Relaxed structures: Ba2SnO4

In Ba2SnO4, one O atom in 20 (next to 1 Sn) was replaced by C, Si or Ge. All runs used one cell of 35 atoms, in which the atoms and the lattice relaxed.

C substituting for O (next to 1 Sn) in Ba2SnO4 (I4/mmm), 1 in 20, spin-polarized, relaxed in HSE06:
{"group": "I4", "cell": {"a": 9.326, "c": 13.362}, "sites": [["Ba", "2a", 0, 0, 0.5657], ["Ba", "2a", 0, 0, 0.8464], ["Ba", "8c", 0.1021, 0.6946, 0.3454], ["Ba", "8c", 0.1025, 0.6974, 0.0543], ["C", "2a", 0, 0, 0.3568], ["O", "2a", 0, 0, 0.0423], ["O", "4b", 0, 0.5, 0.2005], ["O", "8c", 0.0967, 0.7001, 0.5455], ["O", "8c", 0.0992, 0.6986, 0.8546], ["O", "8c", 0.1, 0.2004, 0.7022], ["O", "8c", 0.1013, 0.2025, 0.1967], ["Sn", "2a", 0, 0, 0.1939], ["Sn", "8c", 0.1004, 0.6992, 0.6998]]}

C substituting for O (next to 1 Sn) in Ba2SnO4 (I4/mmm), 1 in 20, spin-polarized, relaxed in PBEsol:
{"group": "I4", "cell": {"a": 9.325, "c": 13.248}, "sites": [["Ba", "2a", 0, 0, 0.1657], ["Ba", "2a", 0, 0, 0.4464], ["Ba", "8c", 0.1017, 0.6951, 0.9455], ["Ba", "8c", 0.1025, 0.6973, 0.6542], ["C", "2a", 0, 0, 0.9575], ["O", "2a", 0, 0, 0.6404], ["O", "4b", 0, 0.5, 0.2999], ["O", "8c", 0.0965, 0.7008, 0.1433], ["O", "8c", 0.0985, 0.6982, 0.4568], ["O", "8c", 0.1001, 0.2004, 0.3025], ["O", "8c", 0.1014, 0.2027, 0.797], ["Sn", "2a", 0, 0, 0.7937], ["Sn", "8c", 0.1002, 0.6993, 0.2999]]}

C substituting for O (next to 1 Sn) in Ba2SnO4 (I4/mmm), 1 in 20, spin-polarized, relaxed in r2SCAN:
{"group": "I4", "cell": {"a": 9.342, "c": 13.414}, "sites": [["Ba", "2a", 0, 0, 0.1655], ["Ba", "2a", 0, 0, 0.4466], ["Ba", "8c", 0.102, 0.6948, 0.9457], ["Ba", "8c", 0.1024, 0.6976, 0.654], ["C", "2a", 0, 0, 0.9567], ["O", "2a", 0, 0, 0.6424], ["O", "4b", 0, 0.5, 0.3003], ["O", "8c", 0.0969, 0.7003, 0.1453], ["O", "8c", 0.0992, 0.6986, 0.4547], ["O", "8c", 0.1001, 0.2005, 0.3022], ["O", "8c", 0.1012, 0.2026, 0.7968], ["Sn", "2a", 0, 0, 0.7941], ["Sn", "8c", 0.1003, 0.6992, 0.2998]]}

Si substituting for O (next to 1 Sn) in Ba2SnO4 (I4/mmm), 1 in 20, spin-polarized, relaxed in HSE06:
{"group": "I4", "cell": {"a": 9.398, "c": 13.583}, "sites": [["Ba", "2a", 0, 0, 0.1824], ["Ba", "2a", 0, 0, 0.4469], ["Ba", "8c", 0.1074, 0.6937, 0.6548], ["Ba", "8c", 0.1081, 0.6825, 0.9453], ["O", "2a", 0, 0, 0.6368], ["O", "4b", 0, 0.5, 0.3023], ["O", "8c", 0.0929, 0.6983, 0.1478], ["O", "8c", 0.0998, 0.2013, 0.3042], ["O", "8c", 0.1006, 0.6982, 0.4524], ["O", "8c", 0.1022, 0.2034, 0.7905], ["Si", "2a", 0, 0, 0.9674], ["Sn", "2a", 0, 0, 0.7842], ["Sn", "8c", 0.1024, 0.6973, 0.2994]]}

Si substituting for O (next to 1 Sn) in Ba2SnO4 (I4/mmm), 1 in 20, spin-polarized, relaxed in PBEsol:
{"group": "I4", "cell": {"a": 9.397, "c": 13.439}, "sites": [["Ba", "2a", 0, 0, 0.5827], ["Ba", "2a", 0, 0, 0.8467], ["Ba", "8c", 0.1071, 0.6834, 0.3457], ["Ba", "8c", 0.1076, 0.6935, 0.0542], ["O", "2a", 0, 0, 0.0343], ["O", "4b", 0, 0.5, 0.2012], ["O", "8c", 0.0928, 0.6995, 0.545], ["O", "8c", 0.0996, 0.6976, 0.8551], ["O", "8c", 0.0998, 0.2012, 0.7047], ["O", "8c", 0.1024, 0.2036, 0.1913], ["Si", "2a", 0, 0, 0.368], ["Sn", "2a", 0, 0, 0.1835], ["Sn", "8c", 0.102, 0.6975, 0.6995]]}

Si substituting for O (next to 1 Sn) in Ba2SnO4 (I4/mmm), 1 in 20, spin-polarized, relaxed in r2SCAN:
{"group": "I4", "cell": {"a": 9.412, "c": 13.621}, "sites": [["Ba", "2a", 0, 0, 0.1821], ["Ba", "2a", 0, 0, 0.447], ["Ba", "8c", 0.1071, 0.6942, 0.6543], ["Ba", "8c", 0.1079, 0.6829, 0.9456], ["O", "2a", 0, 0, 0.6372], ["O", "4b", 0, 0.5, 0.3019], ["O", "8c", 0.0937, 0.6985, 0.1474], ["O", "8c", 0.0998, 0.2015, 0.3041], ["O", "8c", 0.1009, 0.6986, 0.4527], ["O", "8c", 0.1019, 0.2035, 0.7909], ["Si", "2a", 0, 0, 0.9677], ["Sn", "2a", 0, 0, 0.7849], ["Sn", "8c", 0.1023, 0.6973, 0.2994]]}

Ge substituting for O (next to 1 Sn) in Ba2SnO4 (I4/mmm), 1 in 20, spin-polarized, relaxed in HSE06:
{"group": "I4", "cell": {"a": 9.401, "c": 13.606}, "sites": [["Ba", "2a", 0, 0, 0.1837], ["Ba", "2a", 0, 0, 0.4469], ["Ba", "8c", 0.1078, 0.6934, 0.6548], ["Ba", "8c", 0.1085, 0.6818, 0.9453], ["Ge", "2a", 0, 0, 0.969], ["O", "2a", 0, 0, 0.6363], ["O", "4b", 0, 0.5, 0.3024], ["O", "8c", 0.0925, 0.6984, 0.148], ["O", "8c", 0.0999, 0.2014, 0.3045], ["O", "8c", 0.1009, 0.698, 0.4522], ["O", "8c", 0.1022, 0.2034, 0.7898], ["Sn", "2a", 0, 0, 0.7834], ["Sn", "8c", 0.1026, 0.6971, 0.2994]]}

Ge substituting for O (next to 1 Sn) in Ba2SnO4 (I4/mmm), 1 in 20, spin-polarized, relaxed in PBEsol:
{"group": "I4", "cell": {"a": 9.399, "c": 13.459}, "sites": [["Ba", "2a", 0, 0, 0.1839], ["Ba", "2a", 0, 0, 0.4467], ["Ba", "8c", 0.1074, 0.6828, 0.9456], ["Ba", "8c", 0.1079, 0.6933, 0.6542], ["Ge", "2a", 0, 0, 0.9697], ["O", "2a", 0, 0, 0.6338], ["O", "4b", 0, 0.5, 0.3013], ["O", "8c", 0.0925, 0.6996, 0.1452], ["O", "8c", 0.0998, 0.6974, 0.455], ["O", "8c", 0.0999, 0.2014, 0.305], ["O", "8c", 0.1023, 0.2036, 0.7907], ["Sn", "2a", 0, 0, 0.7828], ["Sn", "8c", 0.1022, 0.6974, 0.2995]]}

Ge substituting for O (next to 1 Sn) in Ba2SnO4 (I4/mmm), 1 in 20, spin-polarized, relaxed in r2SCAN:
{"group": "I4", "cell": {"a": 9.413, "c": 13.641}, "sites": [["Ba", "2a", 0, 0, 0.1832], ["Ba", "2a", 0, 0, 0.447], ["Ba", "8c", 0.1073, 0.694, 0.6543], ["Ba", "8c", 0.1081, 0.6825, 0.9456], ["Ge", "2a", 0, 0, 0.9692], ["O", "2a", 0, 0, 0.6366], ["O", "4b", 0, 0.5, 0.302], ["O", "8c", 0.0935, 0.6985, 0.1475], ["O", "8c", 0.0999, 0.2017, 0.3044], ["O", "8c", 0.1012, 0.6983, 0.4525], ["O", "8c", 0.1018, 0.2034, 0.7904], ["Sn", "2a", 0, 0, 0.7841], ["Sn", "8c", 0.1025, 0.6972, 0.2994]]}
